Relaxed structures: W3MoSe4Te4

In W3MoSe4Te4, every Mo atom was replaced by V, Hf or Ta. Each began in the structure of W3MoSe4Te4, and the atoms and the lattice relaxed within its symmetry.

W3MoSe4Te4 (Pmm2), relaxed in r2SCAN+rVV10:
{"group": "Pmm2", "cell": {"a": 3.423, "b": 13.849, "c": 5.918}, "sites": [["Mo", "1a", 0, 0, 0.3086], ["Se", "2g", 0, 0.3806, 0.3441], ["Se", "2h", 0.5, 0.1194, 0.1557], ["Te", "2g", 0, 0.1306, 0.6514], ["Te", "2h", 0.5, 0.3692, 0.8484], ["W", "1b", 0, 0.5, 0.6676], ["W", "1c", 0.5, 0, 0.8334], ["W", "1d", 0.5, 0.5, 0.1913]]}

W3MoSe4Te4 (Pmm2), relaxed in rVV10:
{"group": "Pmm2", "cell": {"a": 3.48, "b": 13.871, "c": 6.011}, "sites": [["Mo", "1a", 0, 0, 0.3066], ["Se", "2g", 0, 0.3784, 0.3455], ["Se", "2h", 0.5, 0.1214, 0.1543], ["Te", "2g", 0, 0.1325, 0.6496], ["Te", "2h", 0.5, 0.3672, 0.85], ["W", "1b", 0, 0.5, 0.6688], ["W", "1c", 0.5, 0, 0.8323], ["W", "1d", 0.5, 0.5, 0.1933]]}

W3VSe4Te4 (Pmm2), relaxed in rVV10:
{"group": "Pmm2", "cell": {"a": 3.485, "b": 13.683, "c": 6.043}, "sites": [["Se", "2g", 0, 0.3771, 0.3439], ["Se", "2h", 0.5, 0.1215, 0.1623], ["Te", "2g", 0, 0.1294, 0.6459], ["Te", "2h", 0.5, 0.3657, 0.8484], ["V", "1a", 0, 0, 0.2953], ["W", "1b", 0, 0.5, 0.6666], ["W", "1c", 0.5, 0, 0.8452], ["W", "1d", 0.5, 0.5, 0.1917]]}

W3HfSe4Te4 (Pmm2), relaxed in rVV10:
{"group": "Pmm2", "cell": {"a": 3.548, "b": 13.689, "c": 6.193}, "sites": [["Hf", "1a", 0, 0, 0.2926], ["Se", "2g", 0, 0.3785, 0.3425], ["Se", "2h", 0.5, 0.13, 0.1523], ["Te", "2g", 0, 0.1323, 0.6638], ["Te", "2h", 0.5, 0.3686, 0.8468], ["W", "1b", 0, 0.5, 0.6624], ["W", "1c", 0.5, 0, 0.8422], ["W", "1d", 0.5, 0.5, 0.1922]]}

W3TaSe4Te4 (Pmm2), relaxed in r2SCAN+rVV10:
{"group": "Pmm2", "cell": {"a": 3.46, "b": 13.689, "c": 6.002}, "sites": [["Se", "2g", 0, 0.38, 0.3432], ["Se", "2h", 0.5, 0.1244, 0.1551], ["Ta", "1a", 0, 0, 0.2972], ["Te", "2g", 0, 0.1299, 0.6554], ["Te", "2h", 0.5, 0.3692, 0.8475], ["W", "1b", 0, 0.5, 0.6653], ["W", "1c", 0.5, 0, 0.8435], ["W", "1d", 0.5, 0.5, 0.1916]]}

W3TaSe4Te4 (Pmm2), relaxed in rVV10:
{"group": "Pmm2", "cell": {"a": 3.515, "b": 13.743, "c": 6.092}, "sites": [["Se", "2g", 0, 0.3781, 0.3445], ["Se", "2h", 0.5, 0.1262, 0.1541], ["Ta", "1a", 0, 0, 0.2958], ["Te", "2g", 0, 0.1316, 0.6537], ["Te", "2h", 0.5, 0.3675, 0.8489], ["W", "1b", 0, 0.5, 0.6664], ["W", "1c", 0.5, 0, 0.8423], ["W", "1d", 0.5, 0.5, 0.1933]]}
